Monoclinic Zn4Hg4TeSSe6 from first principles

Zn4Hg4TeSSe6 was modelled from Pb2Cd2SSe3 (R3m; itself made from CdSe by substitution) by replacing Cd by Hg, then replacing Pb by Zn, then replacing 50% of the S by Te in an ordered pattern.

The geometry is from r2SCAN (our DFT code, 500 eV cutoff) under symmetry constraints. Values from the hybrid HSE06 (our DFT code) and PBEsol (our DFT code) follow a separate relaxation.

Computing times, on virtual CPUs of a shared AMD EPYC server
Method | k-points | One run
r2SCAN (our DFT code) | 6×3×2 | 93 s on 2 CPUs
r2SCAN (GPAW) | 6×3×2 | not given
PBEsol (our DFT code) | 6×3×2 | 87 s on 1 CPU
TM (VASP) | 6×3×2 | not given
r2SCAN+D3(BJ)+SOC (our DFT code) | 6×3×2 | 78 s on 6 CPUs
HSE06 (our DFT code) | 5×2×2 | 1.8 min on 4 CPUs
HISS (our DFT code) | 5×2×2 | 3.1 min on 2 CPUs
One run is the wall time to compute the 16-atom cell from scratch, at fixed geometry with those k-points, plus any analysis of its bands, orbitals and charges, which differs between methods. Semilocal runs correct the energies, forces and stresses of HSE06 (our DFT code) and HISS (our DFT code) for a coarse k-mesh, and a single run's time leaves them out.

Spin-orbit coupling is left out of the properties listed below, though the crystal holds Hg and Te. The formation energy's elemental references include the S8 molecule. The HSE06 k-mesh is coarse, which can put its gap about 0.1 eV off.

Monoclinic, Pm (No. 6), with a = 7.240 Å, b = 4.178 Å, c = 14.091 Å, β = 99.8°
Te 1a (0.938, 0, 0.8314)
S 1b (0.453, 1/2, 0.8363)
Se 1a (0.686, 0, 0.0658), 1b (0.192, 1/2, 0.0644), 1b (0.934, 1/2, 0.2969), 1a (0.430, 0, 0.2921), 1a (0.193, 0, 0.5730), 1b (0.680, 1/2, 0.5541)
Hg 1b (0.005, 1/2, 0.4898), 1a (0.479, 0, 0.4810), 1a (0.275, 0, 0.7675), 1b (0.728, 1/2, 0.7396)
Zn 1a (0.004, 0, 0.0195), 1b (0.507, 1/2, 0.0046), 1a (0.748, 0, 0.2433), 1b (0.247, 1/2, 0.2407)

Property | r2SCAN | HSE06 | PBEsol
Band gap (eV) | 0.00 | 0.38 | 0.00
Formation energy (eV/atom) | −0.490 | −0.538 | −0.384
Volume per atom (Å³) | 26.25 | 26.48 | 25.71
Harmonic-mean electron mass (m_e) | n/a | 0.063 | n/a
Harmonic-mean hole mass (m_e) | n/a | 0.17 | n/a

It has no band gap in r2SCAN. The hybrid HISS in our DFT code disagrees on the band gap, giving 0.71 eV.

At 0 K, PBEsol finds a vibration that is very soft or unstable.